Relaxed structures: La3Ag3Zn8

In La3Ag3Zn8, one La atom in 6 (site 1 of 2) was replaced by Ba or Hf. All runs used one cell of 28 atoms, in which the atoms and the lattice relaxed.

La3Ag3Zn8 (C2/m), relaxed in PBEsol:
{"group": "C2/m", "cell": {"a": 9.972, "b": 13.443, "c": 4.489, "beta": 116.75}, "sites": [["Ag", "2d", 0, 0.5, 0.5], ["Ag", "4i", 0.2078, 0.5, 0.2081], ["La", "2a", 0, 0, 0], ["La", "4g", 0, 0.3003, 0], ["Zn", "8j", 0.1412, 0.1682, 0.6417], ["Zn", "8j", 0.2191, 0.3645, 0.7189]]}

La3Ag3Zn8 (C2/m), relaxed in HSE06:
{"group": "C2/m", "cell": {"a": 10.091, "b": 13.846, "c": 4.611, "beta": 117.13}, "sites": [["Ag", "2d", 0, 0.5, 0.5], ["Ag", "4i", 0.2055, 0.5, 0.2058], ["La", "2a", 0, 0, 0], ["La", "4g", 0, 0.2989, 0], ["Zn", "8j", 0.1414, 0.1665, 0.642], ["Zn", "8j", 0.2184, 0.364, 0.718]]}

Ba substituting for La (site 1 of 2) in La3Ag3Zn8 (C2/m), 1 in 6, relaxed in PBEsol:
{"group": "P-1", "cell": {"a": 8.407, "b": 8.408, "c": 9.019, "alpha": 105.54, "beta": 105.54, "gamma": 106.78}, "sites": [["Ag", "2i", 0.2941, 0.2941, 0.4003], ["Ag", "2i", 0.2966, 0.2965, 0.8951], ["Ag", "2i", 0.4974, 0.4974, 0.2492], ["Ba", "1a", 0, 0, 0], ["La", "1b", 0, 0, 0.5], ["La", "2i", 0.2998, 0.7002, 0], ["La", "2i", 0.3001, 0.6999, 0.5], ["Zn", "2i", 0.0257, 0.6887, 0.1814], ["Zn", "2i", 0.0265, 0.6843, 0.6747], ["Zn", "2i", 0.1491, 0.416, 0.6412], ["Zn", "2i", 0.1501, 0.4232, 0.1435], ["Zn", "2i", 0.3113, 0.9743, 0.8186], ["Zn", "2i", 0.3157, 0.9735, 0.3253], ["Zn", "2i", 0.416, 0.1492, 0.6412], ["Zn", "2i", 0.4233, 0.1501, 0.1435]]}

Ba substituting for La (site 1 of 2) in La3Ag3Zn8 (C2/m), 1 in 6, relaxed in r2SCAN:
{"group": "P-1", "cell": {"a": 8.524, "b": 8.525, "c": 9.142, "alpha": 105.52, "beta": 105.53, "gamma": 107.35}, "sites": [["Ag", "2i", 0.2938, 0.2938, 0.4006], ["Ag", "2i", 0.2967, 0.2966, 0.8949], ["Ag", "2i", 0.4974, 0.4974, 0.2492], ["Ba", "1a", 0, 0, 0], ["La", "1b", 0, 0, 0.5], ["La", "2i", 0.2987, 0.7012, 0], ["La", "2i", 0.2993, 0.7006, 0.5], ["Zn", "2i", 0.0247, 0.6901, 0.182], ["Zn", "2i", 0.0257, 0.6852, 0.6743], ["Zn", "2i", 0.1476, 0.416, 0.6408], ["Zn", "2i", 0.1498, 0.4248, 0.1437], ["Zn", "2i", 0.3099, 0.9753, 0.818], ["Zn", "2i", 0.3149, 0.9743, 0.3258], ["Zn", "2i", 0.4161, 0.1477, 0.6409], ["Zn", "2i", 0.4249, 0.1499, 0.1437]]}

Ba substituting for La (site 1 of 2) in La3Ag3Zn8 (C2/m), 1 in 6, relaxed in HSE06:
{"group": "P-1", "cell": {"a": 8.61, "b": 8.611, "c": 9.282, "alpha": 105.6, "beta": 105.6, "gamma": 107.79}, "sites": [["Ag", "2i", 0.2957, 0.2956, 0.4011], ["Ag", "2i", 0.2998, 0.2997, 0.897], ["Ag", "2i", 0.4982, 0.4982, 0.25], ["Ba", "1a", 0, 0, 0], ["La", "1b", 0, 0, 0.5], ["La", "2i", 0.2982, 0.7017, 0], ["La", "2i", 0.2989, 0.7009, 0.5], ["Zn", "2i", 0.0239, 0.6901, 0.182], ["Zn", "2i", 0.0254, 0.6847, 0.6738], ["Zn", "2i", 0.1494, 0.4171, 0.6416], ["Zn", "2i", 0.1525, 0.426, 0.1446], ["Zn", "2i", 0.3099, 0.9761, 0.8179], ["Zn", "2i", 0.3154, 0.9745, 0.3262], ["Zn", "2i", 0.4171, 0.1494, 0.6416], ["Zn", "2i", 0.426, 0.1526, 0.1447]]}

Hf substituting for La (site 1 of 2) in La3Ag3Zn8 (C2/m), 1 in 6, relaxed in PBEsol:
28
Lattice="-2.2362 -4.4546 -6.6127 2.2362 4.4546 -6.6128 8.9151 0.0151 0" pbc="T T T"
La 4.443 0.012 -13.211
Zn 2.182 -1.186 -11.056
Zn 6.704 1.209 -11.058
Zn 6.679 -1.254 -10.967
Zn 2.206 1.278 -10.968
La 8.901 0.02 -9.266
La 4.441 0.013 -9.236
Zn 2.218 -1.966 -8.439
Zn 6.668 1.989 -8.439
Zn 6.674 -2.049 -8.273
Zn 2.211 2.081 -8.261
Hf 6.657 -4.421 -6.598
Ag -0.043 -1.871 -6.598
Ag 4.468 -1.847 -6.598
Ag 2.206 -0.047 -6.598
Ag 6.68 0.069 -6.598
Ag 4.42 1.87 -6.598
Ag 8.924 1.895 -6.598
Zn 6.674 -2.049 -4.924
Zn 2.211 2.081 -4.936
Zn 2.218 -1.966 -4.757
Zn 6.668 1.989 -4.758
La 4.441 0.013 -3.961
La 8.901 0.02 -3.931
Zn 6.679 -1.254 -2.229
Zn 2.206 1.278 -2.229
Zn 2.182 -1.186 -2.141
Zn 6.704 1.209 -2.139

Hf substituting for La (site 1 of 2) in La3Ag3Zn8 (C2/m), 1 in 6, relaxed in r2SCAN:
28
Lattice="-2.2572 -4.4923 -6.7217 2.2572 4.4923 -6.7217 9.011 0.0092 0" pbc="T T T"
Zn 6.768 1.217 -11.275
Zn 6.765 -1.252 -11.216
Zn 2.226 -1.212 -11.235
Zn 2.249 1.281 -11.181
La 9.004 0.023 -9.457
La 4.496 0.004 -9.397
Zn 2.242 -1.992 -8.583
Zn 6.753 2.004 -8.599
Zn 6.764 -2.082 -8.406
Zn 2.25 2.118 -8.378
Hf 6.498 -4.447 -6.707
Ag -0.053 -1.867 -6.707
Ag 4.528 -1.86 -6.707
Ag 2.24 -0.064 -6.707
Ag 6.753 0.078 -6.707
Ag 4.459 1.888 -6.707
Ag 9.03 1.867 -6.707
La 6.752 4.488 -6.707
Zn 6.764 -2.082 -5.008
Zn 2.25 2.118 -5.036
Zn 2.242 -1.992 -4.831
Zn 6.753 2.004 -4.815
La 4.496 0.004 -4.017
La 9.004 0.023 -3.957
Zn 6.765 -1.252 -2.198
Zn 2.226 -1.212 -2.179
Zn 2.249 1.281 -2.233
Zn 6.768 1.217 -2.139

Hf substituting for La (site 1 of 2) in La3Ag3Zn8 (C2/m), 1 in 6, relaxed in HSE06:
28
Lattice="-2.2882 -4.5082 -6.7944 2.2882 4.5082 -6.7944 9.143 0.005 0" pbc="T T T"
Zn 2.261 -1.226 -11.365
Zn 6.863 1.225 -11.405
Zn 6.863 -1.266 -11.337
Zn 2.284 1.289 -11.304
La 9.138 0.019 -9.573
La 4.557 0.002 -9.511
Zn 2.275 -1.991 -8.672
Zn 6.852 1.991 -8.687
Zn 6.862 -2.073 -8.516
Zn 2.282 2.117 -8.463
Hf 6.589 -4.447 -6.78
Ag -0.054 -1.854 -6.78
Ag 4.594 -1.849 -6.78
Ag 2.274 -0.064 -6.78
Ag 6.853 0.065 -6.78
Ag 4.533 1.859 -6.78
Ag 9.16 1.85 -6.78
La 6.859 4.499 -6.78
Zn 2.282 2.117 -5.096
Zn 6.862 -2.073 -5.044
Zn 2.275 -1.991 -4.887
Zn 6.852 1.991 -4.872
La 4.557 0.002 -4.049
La 9.138 0.019 -3.987
Zn 2.284 1.288 -2.255
Zn 6.863 -1.266 -2.222
Zn 2.261 -1.226 -2.194
Zn 6.863 1.225 -2.155
